Relaxed structures: Al4Te2SeS

Biaxial strain was applied to Al4Te2SeS in the (100) plane. Positive strain is tensile. Indices refer to the conventional cell of the ordered crystal (Pm). The atoms and the rest of the lattice relaxed, so that the only stress is the imposed one.

Al4Te2SeS (Pm), -0.5% biaxial strain in the (100) plane, relaxed in PBE (VASP):
{"group": "Pm", "cell": {"a": 6.193, "b": 3.957, "c": 9.475, "beta": 90.94}, "sites": [["Al", "1a", 0.0778, 0, 0.861], ["Al", "1a", 0.9555, 0, 0.1208], ["Al", "1b", 0.461, 0.5, 0.3783], ["Al", "1b", 0.6011, 0.5, 0.6358], ["S", "1a", 0.778, 0, 0.7063], ["Se", "1b", 0.2857, 0.5, 0.7961], ["Te", "1a", 0.1724, 0, 0.368], ["Te", "1b", 0.6683, 0.5, 0.1336]]}

Al4Te2SeS (Pm), +0.5% biaxial strain in the (100) plane, relaxed in PBE (VASP):
{"group": "Pm", "cell": {"a": 6.121, "b": 3.997, "c": 9.571, "beta": 90.97}, "sites": [["Al", "1a", 0.0767, 0, 0.8607], ["Al", "1a", 0.9557, 0, 0.1194], ["Al", "1b", 0.4616, 0.5, 0.3796], ["Al", "1b", 0.6, 0.5, 0.636], ["S", "1a", 0.7786, 0, 0.704], ["Se", "1b", 0.287, 0.5, 0.7988], ["Te", "1a", 0.1723, 0, 0.3657], ["Te", "1b", 0.6681, 0.5, 0.1358]]}

Al4Te2SeS (Pm), +1% biaxial strain in the (100) plane, relaxed in PBE (VASP):
{"group": "Pm", "cell": {"a": 6.084, "b": 4.017, "c": 9.618, "beta": 90.98}, "sites": [["Al", "1a", 0.0762, 0, 0.8605], ["Al", "1a", 0.9557, 0, 0.1186], ["Al", "1b", 0.4618, 0.5, 0.3802], ["Al", "1b", 0.5994, 0.5, 0.636], ["S", "1a", 0.779, 0, 0.7028], ["Se", "1b", 0.2879, 0.5, 0.8003], ["Te", "1a", 0.1721, 0, 0.3646], ["Te", "1b", 0.6679, 0.5, 0.1369]]}

Al4Te2SeS (Pm), +1% biaxial strain in the (100) plane, other dimensions held, relaxed in PBE (VASP):
{"group": "Pm", "cell": {"a": 6.158, "b": 4.017, "c": 9.618, "beta": 90.95}, "sites": [["Al", "1a", 0.0739, 0, 0.8594], ["Al", "1a", 0.9568, 0, 0.1184], ["Al", "1b", 0.4629, 0.5, 0.3802], ["Al", "1b", 0.5969, 0.5, 0.6371], ["S", "1a", 0.7758, 0, 0.7041], ["Se", "1b", 0.2847, 0.5, 0.7996], ["Te", "1a", 0.1766, 0, 0.363], ["Te", "1b", 0.6724, 0.5, 0.1382]]}
